Relaxed structures: TiNb3Co7Cu

In TiNb3Co7Cu, one Cu atom in 4 was replaced by Li or Ag. All runs used one cell of 48 atoms, in which the atoms and the lattice relaxed.

TiNb3Co7Cu (R3m), relaxed in r2SCAN+rVV10:
{"group": "R3m", "cell": {"a": 4.723, "c": 22.939}, "sites": [["Co", "3a", 0, 0, 0.1872], ["Co", "9b", 0.004, 0.502, 0.937], ["Co", "9b", 0.1697, 0.3394, 0.7712], ["Cu", "3a", 0, 0, 0.6875], ["Nb", "3a", 0, 0, 0.3809], ["Nb", "3a", 0, 0, 0.8688], ["Nb", "3a", 0, 0, 0.9943], ["Ti", "3a", 0, 0, 0.5063]]}

TiNb3Co7Cu (R3m), relaxed in HSE06:
{"group": "R3m", "cell": {"a": 4.722, "c": 23.104}, "sites": [["Co", "3a", 0, 0, 0.1873], ["Co", "9b", 0.0081, 0.504, 0.9372], ["Co", "9b", 0.1715, 0.3431, 0.771], ["Cu", "3a", 0, 0, 0.6874], ["Nb", "3a", 0, 0, 0.3863], ["Nb", "3a", 0, 0, 0.8627], ["Nb", "3a", 0, 0, 0.989], ["Ti", "3a", 0, 0, 0.5129]]}

TiNb3Co7Cu (R3m), relaxed in HSE12s:
{"group": "R3m", "cell": {"a": 4.722, "c": 23.212}, "sites": [["Co", "3a", 0, 0, 0.1872], ["Co", "9b", 0.0072, 0.5036, 0.9369], ["Co", "9b", 0.1711, 0.3423, 0.7712], ["Cu", "3a", 0, 0, 0.6875], ["Nb", "3a", 0, 0, 0.387], ["Nb", "3a", 0, 0, 0.8628], ["Nb", "3a", 0, 0, 0.9888], ["Ti", "3a", 0, 0, 0.5124]]}

Li substituting for Cu in TiNb3Co7Cu (R3m), 1 in 4, relaxed in r2SCAN:
{"group": "R3m", "cell": {"a": 9.479, "c": 22.935}, "sites": [["Co", "3a", 0, 0, 0.1873], ["Co", "9b", 0.0007, 0.5003, 0.1872], ["Co", "9b", 0.082, 0.1639, 0.1048], ["Co", "9b", 0.0841, 0.1682, 0.6045], ["Co", "9b", 0.1648, 0.0824, 0.2703], ["Co", "9b", 0.1696, 0.0848, 0.7705], ["Co", "18c", 0.0033, 0.2519, 0.4378], ["Co", "18c", 0.0846, 0.4157, 0.6038], ["Cu", "9b", 0.0004, 0.5002, 0.6875], ["Li", "3a", 0, 0, 0.6876], ["Nb", "3a", 0, 0, 0.3807], ["Nb", "3a", 0, 0, 0.8679], ["Nb", "3a", 0, 0, 0.9944], ["Nb", "9b", 0.0017, 0.5009, 0.9946], ["Nb", "9b", 0.1671, 0.3342, 0.714], ["Nb", "9b", 0.1673, 0.3346, 0.2023], ["Ti", "3a", 0, 0, 0.5061], ["Ti", "9b", 0.1679, 0.3357, 0.84]]}

Li substituting for Cu in TiNb3Co7Cu (R3m), 1 in 4, relaxed in PBEsol:
{"group": "R3m", "cell": {"a": 9.438, "c": 22.781}, "sites": [["Co", "3a", 0, 0, 0.1871], ["Co", "9b", 0.0827, 0.1653, 0.1052], ["Co", "9b", 0.0833, 0.1667, 0.6039], ["Co", "9b", 0.1662, 0.0831, 0.2697], ["Co", "9b", 0.1668, 0.3336, 0.5203], ["Co", "9b", 0.1678, 0.0839, 0.7706], ["Co", "18c", 0.0019, 0.2512, 0.4383], ["Co", "18c", 0.0839, 0.4162, 0.6033], ["Cu", "9b", 0.0002, 0.5001, 0.6875], ["Li", "3a", 0, 0, 0.6873], ["Nb", "3a", 0, 0, 0.3778], ["Nb", "3a", 0, 0, 0.8718], ["Nb", "3a", 0, 0, 0.9975], ["Nb", "9b", 0.0018, 0.5009, 0.9979], ["Nb", "9b", 0.1671, 0.3341, 0.2061], ["Nb", "9b", 0.1672, 0.3344, 0.7112], ["Ti", "3a", 0, 0, 0.5026], ["Ti", "9b", 0.1675, 0.335, 0.8364]]}

Li substituting for Cu in TiNb3Co7Cu (R3m), 1 in 4, relaxed in r2SCAN+rVV10:
{"group": "R3m", "cell": {"a": 9.454, "c": 22.853}, "sites": [["Co", "3a", 0, 0, 0.1873], ["Co", "9b", 0.0007, 0.5003, 0.1872], ["Co", "9b", 0.0821, 0.1642, 0.1048], ["Co", "9b", 0.084, 0.1679, 0.6045], ["Co", "9b", 0.1651, 0.0825, 0.2702], ["Co", "9b", 0.1693, 0.0846, 0.7705], ["Co", "18c", 0.003, 0.2517, 0.4378], ["Co", "18c", 0.0844, 0.4158, 0.6037], ["Cu", "9b", 0.0003, 0.5001, 0.6875], ["Li", "3a", 0, 0, 0.6876], ["Nb", "3a", 0, 0, 0.3804], ["Nb", "3a", 0, 0, 0.8686], ["Nb", "3a", 0, 0, 0.9948], ["Nb", "9b", 0.0016, 0.5008, 0.995], ["Nb", "9b", 0.1671, 0.3341, 0.7137], ["Nb", "9b", 0.1671, 0.3342, 0.2028], ["Ti", "3a", 0, 0, 0.5057], ["Ti", "9b", 0.1676, 0.3351, 0.8394]]}

Li substituting for Cu in TiNb3Co7Cu (R3m), 1 in 4, relaxed in HSE06:
{"group": "R3m", "cell": {"a": 9.458, "c": 22.983}, "sites": [["Co", "3a", 0, 0, 0.1874], ["Co", "9b", 0.0013, 0.5007, 0.1873], ["Co", "9b", 0.0809, 0.1619, 0.1043], ["Co", "9b", 0.0857, 0.1715, 0.6053], ["Co", "9b", 0.1628, 0.0814, 0.2704], ["Co", "9b", 0.172, 0.086, 0.7699], ["Co", "18c", 0.0052, 0.2527, 0.4374], ["Co", "18c", 0.0857, 0.4148, 0.6039], ["Cu", "9b", 0.0003, 0.5002, 0.6874], ["Li", "3a", 0, 0, 0.6878], ["Nb", "3a", 0, 0, 0.3864], ["Nb", "3a", 0, 0, 0.8617], ["Nb", "3a", 0, 0, 0.9889], ["Nb", "9b", 0.0013, 0.5006, 0.9892], ["Nb", "9b", 0.1669, 0.3338, 0.1959], ["Nb", "9b", 0.1671, 0.3342, 0.7193], ["Ti", "3a", 0, 0, 0.514], ["Ti", "9b", 0.1674, 0.3349, 0.8465]]}

Ag substituting for Cu in TiNb3Co7Cu (R3m), 1 in 4, relaxed in r2SCAN:
{"group": "R3m", "cell": {"a": 9.484, "c": 23.212}, "sites": [["Ag", "3a", 0, 0, 0.6849], ["Co", "3a", 0, 0, 0.1882], ["Co", "9b", 0.0816, 0.1631, 0.1055], ["Co", "9b", 0.0843, 0.1686, 0.5977], ["Co", "9b", 0.1639, 0.082, 0.2712], ["Co", "9b", 0.1705, 0.0853, 0.772], ["Co", "9b", 0.1712, 0.3423, 0.5203], ["Co", "18c", 0.0035, 0.2517, 0.4385], ["Co", "18c", 0.0846, 0.415, 0.6045], ["Cu", "9b", 0.0005, 0.5003, 0.6882], ["Nb", "3a", 0, 0, 0.3821], ["Nb", "3a", 0, 0, 0.8676], ["Nb", "3a", 0, 0, 0.9926], ["Nb", "9b", 0.0082, 0.5041, 0.993], ["Nb", "9b", 0.1675, 0.335, 0.2016], ["Nb", "9b", 0.17, 0.3399, 0.7164], ["Ti", "3a", 0, 0, 0.5047], ["Ti", "9b", 0.1671, 0.3342, 0.8413]]}

Ag substituting for Cu in TiNb3Co7Cu (R3m), 1 in 4, relaxed in PBEsol:
{"group": "R3m", "cell": {"a": 9.448, "c": 23.043}, "sites": [["Ag", "3a", 0, 0, 0.6818], ["Co", "3a", 0, 0, 0.1888], ["Co", "9b", 0.0821, 0.1642, 0.1063], ["Co", "9b", 0.0837, 0.1674, 0.5942], ["Co", "9b", 0.1648, 0.0824, 0.2715], ["Co", "9b", 0.1694, 0.0847, 0.7696], ["Co", "9b", 0.1761, 0.3522, 0.52], ["Co", "18c", 0.0023, 0.2518, 0.4396], ["Co", "18c", 0.0846, 0.4158, 0.6052], ["Cu", "9b", 0.0005, 0.5002, 0.6891], ["Nb", "3a", 0, 0, 0.3796], ["Nb", "3a", 0, 0, 0.8681], ["Nb", "3a", 0, 0, 0.9946], ["Nb", "9b", 0.0106, 0.5053, 0.9964], ["Nb", "9b", 0.1695, 0.3391, 0.7143], ["Nb", "9b", 0.1702, 0.3404, 0.2057], ["Ti", "3a", 0, 0, 0.4991], ["Ti", "9b", 0.1697, 0.3393, 0.8392]]}

Ag substituting for Cu in TiNb3Co7Cu (R3m), 1 in 4, relaxed in r2SCAN+rVV10:
{"group": "R3m", "cell": {"a": 9.458, "c": 23.125}, "sites": [["Ag", "3a", 0, 0, 0.6857], ["Co", "3a", 0, 0, 0.1879], ["Co", "9b", 0.0817, 0.1633, 0.1052], ["Co", "9b", 0.0844, 0.1687, 0.5986], ["Co", "9b", 0.1642, 0.0821, 0.2709], ["Co", "9b", 0.1697, 0.3394, 0.5204], ["Co", "9b", 0.1703, 0.0852, 0.7728], ["Co", "18c", 0.0034, 0.2518, 0.4383], ["Co", "18c", 0.0845, 0.4151, 0.6043], ["Cu", "9b", 0.0003, 0.5002, 0.688], ["Nb", "3a", 0, 0, 0.3817], ["Nb", "3a", 0, 0, 0.8684], ["Nb", "3a", 0, 0, 0.9931], ["Nb", "9b", 0.0077, 0.5038, 0.9933], ["Nb", "9b", 0.1675, 0.335, 0.2019], ["Nb", "9b", 0.1699, 0.3398, 0.7158], ["Ti", "3a", 0, 0, 0.5045], ["Ti", "9b", 0.1671, 0.3341, 0.8407]]}

Ag substituting for Cu in TiNb3Co7Cu (R3m), 1 in 4, relaxed in HSE06:
{"group": "R3m", "cell": {"a": 9.451, "c": 23.342}, "sites": [["Ag", "3a", 0, 0, 0.6871], ["Co", "3a", 0, 0, 0.1874], ["Co", "9b", 0.0809, 0.1617, 0.1048], ["Co", "9b", 0.0854, 0.1708, 0.6004], ["Co", "9b", 0.1624, 0.0812, 0.2702], ["Co", "9b", 0.1672, 0.3344, 0.5206], ["Co", "9b", 0.1719, 0.086, 0.7737], ["Co", "18c", 0.0049, 0.2523, 0.438], ["Co", "18c", 0.0854, 0.4145, 0.6037], ["Cu", "9b", 0, 0.5, 0.6875], ["Nb", "3a", 0, 0, 0.387], ["Nb", "3a", 0, 0, 0.8637], ["Nb", "3a", 0, 0, 0.9885], ["Nb", "9b", 0.006, 0.503, 0.9872], ["Nb", "9b", 0.1669, 0.3337, 0.1955], ["Nb", "9b", 0.1694, 0.3389, 0.7216], ["Ti", "3a", 0, 0, 0.5116], ["Ti", "9b", 0.0003, 0.5002, 0.5134]]}

Ag substituting for Cu in TiNb3Co7Cu (R3m), 1 in 4, relaxed in HSE12s:
{"group": "R3m", "cell": {"a": 9.447, "c": 23.486}, "sites": [["Ag", "3a", 0, 0, 0.6874], ["Co", "3a", 0, 0, 0.1871], ["Co", "9b", 0.0811, 0.1621, 0.1051], ["Co", "9b", 0.0853, 0.1705, 0.6007], ["Co", "9b", 0.1629, 0.0814, 0.2696], ["Co", "9b", 0.1667, 0.3334, 0.5205], ["Co", "9b", 0.1716, 0.0858, 0.774], ["Co", "18c", 0.0043, 0.2522, 0.4382], ["Co", "18c", 0.0851, 0.4149, 0.6033], ["Cu", "9b", 0.1667, 0.3335, 0.0208], ["Nb", "3a", 0, 0, 0.388], ["Nb", "3a", 0, 0, 0.864], ["Nb", "3a", 0, 0, 0.9881], ["Nb", "9b", 0.006, 0.503, 0.9868], ["Nb", "9b", 0.1671, 0.3341, 0.1956], ["Nb", "9b", 0.1694, 0.3388, 0.7224], ["Ti", "3a", 0, 0, 0.5112], ["Ti", "9b", 0.0003, 0.5001, 0.5129]]}
